Relaxed structures: V3Rh

In V3Rh, every Rh atom was replaced by Fe, Pd or Au. Each began in the structure of V3Rh, and the atoms and the lattice relaxed within its symmetry.

V3Rh (Pm-3n), relaxed in OFR2 (VASP):
{"group": "Pm-3n", "cell": {"a": 4.73}, "sites": [["Rh", "2a", 0, 0, 0], ["V", "6c", 0, 0.5, 0.25]]}

V3Fe (Pm-3n), relaxed in OFR2 (VASP):
{"group": "Pm-3n", "cell": {"a": 4.6}, "sites": [["Fe", "2a", 0, 0, 0], ["V", "6c", 0, 0.5, 0.25]]}

V3Pd (Pm-3n), relaxed in OFR2 (VASP):
{"group": "Pm-3n", "cell": {"a": 4.761}, "sites": [["Pd", "2a", 0, 0, 0], ["V", "6c", 0, 0.5, 0.25]]}

V3Au (Pm-3n), relaxed in OFR2 (VASP):
{"group": "Pm-3n", "cell": {"a": 4.819}, "sites": [["Au", "2a", 0, 0, 0], ["V", "6c", 0, 0.5, 0.25]]}

V3Fe (Pm-3n), held on the lattice of V3Rh, spin-polarized, relaxed in r2SCAN (VASP):
{"group": "Pm-3n", "cell": {"a": 4.753}, "sites": [["Fe", "2a", 0, 0, 0], ["V", "6c", 0, 0.5, 0.25]]}

V3Fe (Pm-3n), held on the lattice of V3Rh, spin-polarized, relaxed in PBEsol (Quantum ESPRESSO):
{"group": "Pm-3n", "cell": {"a": 4.717}, "sites": [["Fe", "2a", 0, 0, 0], ["V", "6c", 0, 0.5, 0.25]]}
